Relaxed structures: Co3NiSi4

Hydrostatic pressure was applied to Co3NiSi4. The atoms and the lattice relaxed at each pressure.

Co3NiSi4 (R3), at 4 GPa, relaxed in PBE (VASP):
{"group": "R3", "cell": {"a": 6.24, "c": 7.68}, "sites": [["Co", "9b", 0.0283, 0.7613, 0.6169], ["Ni", "3a", 0, 0, 0.1476], ["Si", "3a", 0, 0, 0.8415], ["Si", "9b", 0.1018, 0.3962, 0.0534]]}

Co3NiSi4 (R3), at 8 GPa, relaxed in PBE (VASP):
{"group": "R3", "cell": {"a": 6.205, "c": 7.637}, "sites": [["Co", "9b", 0.0289, 0.7617, 0.6167], ["Ni", "3a", 0, 0, 0.148], ["Si", "3a", 0, 0, 0.8418], ["Si", "9b", 0.1017, 0.3963, 0.0534]]}

Co3NiSi4 (R3), at 12 GPa, relaxed in PBE (VASP):
{"group": "R3", "cell": {"a": 6.173, "c": 7.597}, "sites": [["Co", "9b", 0.0294, 0.762, 0.6166], ["Ni", "3a", 0, 0, 0.1484], ["Si", "3a", 0, 0, 0.842], ["Si", "9b", 0.1016, 0.3964, 0.0533]]}
